Mo2Cr3C2 (C2/m)

The starting structure is a calculated one from the Alexandria database (agm003310872).

Method
Structure relaxed by r2SCAN in our DFT code. Relaxed separately: the hybrid HSE06 (our DFT code), PBEsol (our DFT code) and the machine-learned potential SevenNet-l3i5.

Computing times, on virtual CPUs of a shared AMD EPYC server
Method | k-points | One run
r2SCAN (our DFT code) | 14×14×6 | 97 s on 1 CPU
r2SCAN (VASP) | 14×14×6 | not given
PBEsol (our DFT code) | 14×14×6 | 70 s on 1 CPU
MS-PBEl (VASP) | 14×14×6 | not given
r2SCAN (our DFT code, second run) | 14×14×6 | 77 s on 1 CPU
HSE06 (our DFT code) | 11×11×5 | 45 s on 6 CPUs
SevenNet-l3i5 | n/a | under 1 s on 1 CPU
One run is the wall time to compute the 7-atom cell from scratch, at fixed geometry with those k-points, plus any analysis of its bands, orbitals and charges, which differs between methods.

The properties listed below are for a state with no moment on Cr. The formation energy's elemental references include diamond-cubic C. HSE06 tends to make a metal's bands too wide and its moments too large, so a GGA is often nearer to measurement. The density of states is a broadened average over interpolated bands, and can be 20% or more from the value at the Fermi level itself. A review of the runs doubts the density of states, as the average over energy may be far from the value at the Fermi level itself, and can even change the other way.

Properties
Property | r2SCAN | HSE06 | PBEsol | SevenNet-l3i5
Formation energy (eV/atom) | 0.016 | 0.381 | −0.145 | −0.137
Volume per atom (Å³) | 10.43 | 10.21 | 10.27 | 10.56
Bulk modulus (GPa) | n/a | 344 | 327 | 297
Density of states at E_F (states/eV per atom) | 0.66 | 0.45 | 0.68 | n/a
Shear modulus (GPa) | n/a | 166 | 160 | 109
Debye temperature from elasticity (K) | n/a | 670 | 659 | 549
Highest phonon at Γ (cm⁻¹) | n/a | 617 | 642 | 660

It has no band gap in r2SCAN, and the states at the Fermi level are mainly Cr d and Mo d. It has none in HSE06 either.

Stability
At 0 K, PBEsol finds no imaginary vibration at the zone centre.

Structure
The crystal is monoclinic, C2/m (No. 12), with a = 8.458 Å, b = 2.862 Å, c = 6.625 Å, β = 114.4°. Its sites are C 4i (0.644, 0, 0.235); Cr 2a (0, 0, 0), 4i (0.126, 0, 0.439); Mo 4i (0.339, 0, 0.207).